Relaxed structures: Cd3HgSe4

Films of Cd3HgSe4 were cut with (010) or (110) faces. Each has the bulk's composition, and bare surfaces. Indices refer to the conventional cell of the ordered crystal (Pmc21). On the hexagonal axes of the simpler crystal in which Cd and Hg aren't told apart, (010) is of the type {10-10} and (110) is of the type {21-30}. The in-plane lattice was held at the bulk's, and all atoms relaxed.

The (010) surface of Cd3HgSe4 (Pmc21), 14.9 Å film, relaxed in HSE06:
32
Lattice="7.1054 0 0 0 8.7007 0 0 0 25.4449" pbc="T T F"
Se 4.324 0 6.218
Se 4.364 4.35 6.226
Hg 6.698 0 7.06
Cd 6.756 4.35 7.064
Cd 3.666 2.185 7.552
Cd 3.666 6.515 7.552
Se 0.939 2.169 7.749
Se 0.939 6.531 7.749
Se 4.505 2.192 10.127
Se 4.505 6.508 10.127
Cd 0.069 2.169 10.292
Cd 0.069 6.532 10.292
Hg 3.642 0 11.37
Cd 3.631 4.35 11.414
Se 0.956 0 11.523
Se 0.961 4.35 11.515
Se 4.509 0 13.922
Se 4.513 4.35 13.93
Cd 0.079 4.35 14.031
Hg 0.089 0 14.075
Cd 3.622 2.169 15.153
Cd 3.622 6.532 15.153
Se 0.952 2.192 15.318
Se 0.952 6.508 15.318
Se 4.492 2.169 17.696
Se 4.492 6.531 17.696
Cd 0.113 2.185 17.893
Cd 0.113 6.515 17.893
Hg 3.145 0 18.385
Cd 3.203 4.35 18.381
Se 0.771 0 19.227
Se 0.811 4.35 19.219

The (010) surface of Cd3HgSe4 (Pmc21), 14.9 Å film, relaxed in PBEsol:
32
Lattice="7.0416 0 0 0 8.6213 0 0 0 25.4449" pbc="T T F"
Se 4.269 0 6.27
Se 4.319 4.311 6.272
Hg 6.623 0 7.154
Cd 6.674 4.311 7.173
Cd 3.65 2.168 7.611
Cd 3.65 6.454 7.611
Se 0.949 2.152 7.803
Se 0.949 6.469 7.803
Se 4.469 2.178 10.151
Se 4.469 6.443 10.151
Cd 0.072 2.151 10.312
Cd 0.072 6.47 10.312
Hg 3.595 0 11.372
Cd 3.593 4.311 11.424
Se 0.937 0 11.539
Se 0.951 4.311 11.532
Se 4.458 0 13.906
Se 4.472 4.311 13.913
Cd 0.072 4.311 14.021
Hg 0.074 0 14.073
Cd 3.593 2.151 15.133
Cd 3.593 6.47 15.133
Se 0.948 2.178 15.294
Se 0.948 6.443 15.294
Se 4.47 2.152 17.642
Se 4.47 6.469 17.642
Cd 0.13 2.168 17.834
Cd 0.13 6.454 17.834
Hg 3.103 0 18.291
Cd 3.153 4.311 18.272
Se 0.748 0 19.175
Se 0.798 4.311 19.173

The (010) surface of Cd3HgSe4 (Pmc21), 14.9 Å film, relaxed in r2SCAN:
32
Lattice="7.0998 0 0 0 8.6918 0 0 0 25.4449" pbc="T T F"
Se 4.303 0 6.218
Se 4.361 4.346 6.223
Hg 6.668 0 7.098
Cd 6.736 4.346 7.111
Cd 3.669 2.187 7.558
Cd 3.669 6.505 7.558
Se 0.948 2.169 7.761
Se 0.948 6.523 7.761
Se 4.511 2.199 10.122
Se 4.511 6.493 10.122
Cd 0.078 2.165 10.297
Cd 0.078 6.526 10.297
Hg 3.63 0 11.347
Cd 3.629 4.346 11.414
Se 0.949 0 11.534
Se 0.964 4.346 11.521
Se 4.499 0 13.91
Se 4.514 4.346 13.924
Cd 0.079 4.346 14.031
Hg 0.081 0 14.098
Cd 3.628 2.165 15.147
Cd 3.628 6.526 15.147
Se 0.961 2.199 15.323
Se 0.961 6.493 15.323
Se 4.498 2.169 17.684
Se 4.498 6.523 17.684
Cd 0.119 2.187 17.887
Cd 0.119 6.505 17.887
Hg 3.118 0 18.347
Cd 3.186 4.346 18.334
Se 0.753 0 19.227
Se 0.811 4.346 19.222

The (110) surface of Cd3HgSe4 (Pmc21), 11.3 Å film, relaxed in HSE06:
32
Lattice="11.5093 0 0 0 7.1054 0 0 0 23.3569" pbc="T T F"
Se 5.895 0.899 6.285
Se 3.138 4.404 6.859
Cd 5.446 3.291 7.094
Hg 3.88 6.812 7.299
Se 9.962 0.879 7.647
Cd 7.521 0.154 8.249
Cd 9.641 3.272 8.441
Se 7.361 4.539 8.405
Se 2.462 0.922 9.245
Cd 2.447 3.604 9.277
Cd 11.442 0.091 9.654
Se 11.49 4.508 9.803
Se 6.562 0.959 10.653
Hg 6.525 3.658 10.857
Cd 4.073 0.086 11.164
Se 4.036 4.507 11.251
Se 10.752 0.954 12.106
Cd 10.715 3.638 12.193
Hg 8.263 0.105 12.5
Se 8.226 4.512 12.704
Se 3.299 0.956 13.554
Cd 3.347 3.643 13.703
Cd 0.832 0.051 14.08
Se 0.817 4.475 14.112
Cd 5.148 6.825 14.916
Se 7.428 0.986 14.952
Cd 7.268 3.707 15.108
Se 4.826 4.432 15.71
Hg 10.908 3.259 16.058
Cd 9.342 6.843 16.263
Se 0.141 0.851 16.498
Se 8.893 4.451 17.072

The (110) surface of Cd3HgSe4 (Pmc21), 11.3 Å film, relaxed in PBEsol:
32
Lattice="11.4022 0 0 0 7.0416 0 0 0 23.3569" pbc="T T F"
Se 5.858 0.898 6.333
Se 3.096 4.355 6.907
Cd 5.384 3.252 7.192
Hg 3.87 6.742 7.369
Se 9.873 0.864 7.663
Cd 7.45 0.174 8.302
Se 7.302 4.52 8.434
Cd 9.541 3.22 8.514
Se 2.422 0.914 9.267
Cd 2.43 3.567 9.313
Cd 11.318 0.091 9.674
Se 11.389 4.473 9.825
Se 6.492 0.948 10.668
Hg 6.466 3.625 10.846
Cd 4.026 0.087 11.164
Se 3.995 4.472 11.26
Se 10.656 0.951 12.097
Cd 10.625 3.608 12.193
Hg 8.184 0.104 12.511
Se 8.158 4.468 12.689
Se 3.262 0.952 13.532
Cd 3.333 3.611 13.683
Cd 0.818 0.046 14.044
Se 0.826 4.435 14.09
Cd 5.109 6.741 14.843
Se 7.349 0.999 14.923
Cd 7.201 3.694 15.055
Se 4.778 4.384 15.694
Hg 10.78 3.221 15.988
Cd 9.266 6.773 16.165
Se 0.153 0.835 16.45
Se 8.792 4.419 17.024

The (110) surface of Cd3HgSe4 (Pmc21), 11.3 Å film, relaxed in r2SCAN:
32
Lattice="11.4965 0 0 0 7.0998 0 0 0 23.3569" pbc="T T F"
Se 5.909 0.912 6.288
Se 3.107 4.386 6.874
Cd 5.413 3.277 7.15
Hg 3.92 6.773 7.294
Se 9.961 0.88 7.638
Cd 7.524 0.161 8.259
Se 7.35 4.548 8.406
Cd 9.615 3.255 8.476
Se 2.458 0.922 9.231
Cd 2.431 3.595 9.301
Cd 11.432 0.099 9.653
Se 11.468 4.514 9.812
Se 6.547 0.96 10.645
Hg 6.517 3.663 10.864
Cd 4.057 0.093 11.152
Se 4.022 4.513 11.257
Se 10.75 0.963 12.1
Cd 10.714 3.643 12.205
Hg 8.255 0.113 12.493
Se 8.225 4.51 12.712
Se 3.304 0.964 13.545
Cd 3.34 3.648 13.704
Cd 0.844 0.045 14.056
Se 0.818 4.472 14.126
Cd 5.157 6.805 14.881
Se 7.422 0.998 14.951
Cd 7.248 3.711 15.098
Se 4.811 4.43 15.719
Hg 10.852 3.223 16.062
Cd 9.359 6.827 16.207
Se 0.168 0.836 16.483
Se 8.863 4.462 17.068
